Relaxed structures: Y5Ge3

The amount of Sc in Y5Ge3 was varied, by putting it in place of one Ge atom in cells of 32 and 16 atoms. In each cell the atoms and the lattice relaxed.

Sc substituting for Ge in Y5Ge3 (P63/mcm), 8.33% Sc, relaxed in r2SCAN:
{"group": "Amm2", "cell": {"a": 12.869, "b": 14.957, "c": 8.491}, "sites": [["Ge", "2a", 0, 0, 0.6089], ["Ge", "4c", 0.271, 0, 0.4037], ["Ge", "4d", 0, 0.1955, 0.1996], ["Ge", "4e", 0.5, 0.1949, 0.1954], ["Ge", "8f", 0.2442, 0.1955, 0.8058], ["Sc", "2b", 0.5, 0, 0.569], ["Y", "2a", 0, 0, 0.2432], ["Y", "2b", 0.5, 0, 0.2177], ["Y", "4c", 0.2498, 0, 0.761], ["Y", "4d", 0, 0.1227, 0.8803], ["Y", "4e", 0.5, 0.1214, 0.869], ["Y", "8f", 0.1245, 0.1631, 0.5038], ["Y", "8f", 0.248, 0.1215, 0.1266], ["Y", "8f", 0.3733, 0.1809, 0.4996]]}

Sc substituting for Ge in Y5Ge3 (P63/mcm), 8.33% Sc, relaxed in PBEsol:
{"group": "Amm2", "cell": {"a": 12.646, "b": 14.784, "c": 8.415}, "sites": [["Ge", "2a", 0, 0, 0.6083], ["Ge", "4c", 0.2708, 0, 0.4039], ["Ge", "4d", 0, 0.1965, 0.1991], ["Ge", "4e", 0.5, 0.1956, 0.1968], ["Ge", "8f", 0.2443, 0.1961, 0.8047], ["Sc", "2b", 0.5, 0, 0.5741], ["Y", "2a", 0, 0, 0.2426], ["Y", "2b", 0.5, 0, 0.2209], ["Y", "4c", 0.2482, 0, 0.7606], ["Y", "4d", 0, 0.1227, 0.8798], ["Y", "4e", 0.5, 0.1219, 0.8714], ["Y", "8f", 0.1246, 0.1628, 0.5025], ["Y", "8f", 0.248, 0.1215, 0.1259], ["Y", "8f", 0.3727, 0.1804, 0.4996]]}

Sc substituting for Ge in Y5Ge3 (P63/mcm), 8.33% Sc, relaxed in r2SCAN+SOC:
{"group": "Amm2", "cell": {"a": 12.868, "b": 14.954, "c": 8.49}, "sites": [["Ge", "2a", 0, 0, 0.6089], ["Ge", "4c", 0.2711, 0, 0.4036], ["Ge", "4d", 0, 0.1955, 0.1996], ["Ge", "4e", 0.5, 0.1949, 0.1954], ["Ge", "8f", 0.2441, 0.1955, 0.8058], ["Sc", "2b", 0.5, 0, 0.5688], ["Y", "2a", 0, 0, 0.2431], ["Y", "2b", 0.5, 0, 0.2176], ["Y", "4c", 0.2498, 0, 0.7611], ["Y", "4d", 0, 0.1228, 0.8803], ["Y", "4e", 0.5, 0.1214, 0.869], ["Y", "8f", 0.1244, 0.1631, 0.5038], ["Y", "8f", 0.248, 0.1215, 0.1267], ["Y", "8f", 0.3733, 0.1809, 0.4996]]}

Sc substituting for Ge in Y5Ge3 (P63/mcm), 8.33% Sc, relaxed in HISS:
{"group": "Amm2", "cell": {"a": 12.855, "b": 14.953, "c": 8.484}, "sites": [["Ge", "2a", 0, 0, 0.6086], ["Ge", "4c", 0.2707, 0, 0.4044], ["Ge", "4d", 0, 0.1956, 0.2007], ["Ge", "4e", 0.5, 0.1947, 0.1951], ["Ge", "8f", 0.2437, 0.196, 0.8059], ["Sc", "2b", 0.5, 0, 0.5658], ["Y", "2a", 0, 0, 0.2431], ["Y", "2b", 0.5, 0, 0.2144], ["Y", "4c", 0.2505, 0, 0.7621], ["Y", "4d", 0, 0.1224, 0.8815], ["Y", "4e", 0.5, 0.1218, 0.8686], ["Y", "8f", 0.1243, 0.1631, 0.5047], ["Y", "8f", 0.248, 0.1212, 0.1262], ["Y", "8f", 0.3738, 0.1812, 0.499]]}

Sc substituting for Ge in Y5Ge3 (P63/mcm), 8.33% Sc, relaxed in HSE06:
{"group": "Amm2", "cell": {"a": 12.858, "b": 14.955, "c": 8.492}, "sites": [["Ge", "2a", 0, 0, 0.6086], ["Ge", "4c", 0.27, 0, 0.4041], ["Ge", "4d", 0, 0.1959, 0.2003], ["Ge", "4e", 0.5, 0.1951, 0.1963], ["Ge", "8f", 0.2438, 0.196, 0.8056], ["Sc", "2b", 0.5, 0, 0.5668], ["Y", "2a", 0, 0, 0.2429], ["Y", "2b", 0.5, 0, 0.2149], ["Y", "4c", 0.2499, 0, 0.7618], ["Y", "4d", 0, 0.1224, 0.8812], ["Y", "4e", 0.5, 0.1209, 0.8688], ["Y", "8f", 0.1243, 0.163, 0.5043], ["Y", "8f", 0.2478, 0.1211, 0.1261], ["Y", "8f", 0.3734, 0.1813, 0.4994]]}

Sc substituting for Ge in Y5Ge3 (P63/mcm), 16.7% Sc, relaxed in r2SCAN (doubtful: the cells may differ in a second way, such as a distortion that only some of them made, so their differences needn't come from the stated change):
16
Lattice="-0.0556 0 6.3941 8.5165 0 -0.0751 -4.2583 7.6221 0.0376" pbc="T T T"
Y 4.242 2.85 -0.008
Y -0.017 4.779 0.03
Sc 4.901 0.004 1.007
Y 7.415 1.92 1.601
Y 3.157 5.709 1.638
Y 1.896 0.004 1.662
Ge 1.631 2.96 1.721
Ge 5.889 4.669 1.683
Y 4.257 2.444 3.195
Y -0.001 5.185 3.232
Y 6.516 0.004 4.657
Y 1.057 1.908 4.812
Ge -1.694 2.961 4.798
Ge 2.564 4.669 4.76
Y -3.201 5.722 4.849
Ge 3.391 0.004 4.953

Sc substituting for Ge in Y5Ge3 (P63/mcm), 16.7% Sc, relaxed in PBEsol (doubtful: the cells may differ in a second way, such as a distortion that only some of them made, so their differences needn't come from the stated change):
16
Lattice="-0.0391 0 6.2837 8.4347 0 -0.0525 -4.2173 7.5108 0.0262" pbc="T T T"
Y 4.193 2.803 -0.005
Y -0.024 4.714 0.021
Sc 4.871 0.003 1.018
Y 1.892 0.003 1.625
Y 7.359 1.886 1.588
Y 3.142 5.632 1.614
Ge 1.629 2.937 1.71
Ge 5.847 4.581 1.684
Y 4.218 2.389 3.159
Y 0.001 5.129 3.185
Y 6.466 0.003 4.604
Ge 6.759 2.927 4.635
Y 1.051 1.876 4.726
Ge 2.541 4.59 4.661
Y -3.166 5.641 4.753
Ge 3.368 0.003 4.896

Sc substituting for Ge in Y5Ge3 (P63/mcm), 16.7% Sc, relaxed in r2SCAN+SOC (doubtful: the cells may differ in a second way, such as a distortion that only some of them made, so their differences needn't come from the stated change):
16
Lattice="-0.055 0 6.3948 8.517 0 -0.0743 -4.2585 7.6214 0.0371" pbc="T T T"
Y 4.241 2.849 -0.007
Y -0.017 4.78 0.03
Sc 4.904 0.004 1.009
Y 7.416 1.921 1.602
Y 3.158 5.708 1.639
Y 1.897 0.004 1.661
Ge 1.631 2.96 1.721
Ge 5.889 4.669 1.684
Y 4.257 2.444 3.196
Y -0.001 5.184 3.233
Y 6.517 0.004 4.658
Y 1.057 1.908 4.812
Ge -1.694 2.96 4.799
Ge 2.564 4.668 4.762
Y -3.201 5.721 4.849
Ge 3.392 0.004 4.957

Sc substituting for Ge in Y5Ge3 (P63/mcm), 16.7% Sc, relaxed in HISS (doubtful: the cells may differ in a second way, such as a distortion that only some of them made, so their differences needn't come from the stated change):
16
Lattice="-0.0544 0 6.3995 8.5219 0 -0.0736 -4.2609 7.6402 0.0368" pbc="T T T"
Y 4.245 2.868 -0.001
Y -0.016 4.779 0.035
Sc 4.903 0.004 0.999
Y 1.873 0.004 1.673
Y -1.093 1.941 1.696
Ge 1.634 2.97 1.727
Ge 5.895 4.678 1.69
Y 3.168 5.706 1.659
Y 4.26 2.442 3.189
Y -0.001 5.205 3.226
Y 6.531 0.004 4.634
Y 1.052 1.911 4.822
Ge -1.695 2.98 4.799
Ge 2.566 4.667 4.762
Ge 3.404 0.004 4.944
Y -3.209 5.736 4.859

Sc substituting for Ge in Y5Ge3 (P63/mcm), 16.7% Sc, relaxed in HSE06 (doubtful: the cells may differ in a second way, such as a distortion that only some of them made, so their differences needn't come from the stated change):
16
Lattice="-0.05 0 6.3954 8.5224 0 -0.0675 -4.2612 7.6343 0.0338" pbc="T T T"
Y 4.243 2.867 -0.002
Y -0.018 4.775 0.031
Sc 4.905 0.004 1.004
Y 7.429 1.929 1.621
Y 1.884 0.004 1.669
Ge 1.637 2.972 1.73
Ge 5.899 4.669 1.697
Y 3.168 5.713 1.655
Y 4.264 2.435 3.194
Y 0.003 5.206 3.228
Y 6.529 0.004 4.647
Y 1.056 1.907 4.815
Ge -1.693 2.976 4.791
Ge 2.568 4.666 4.757
Y -3.205 5.734 4.849
Ge 3.404 0.004 4.954
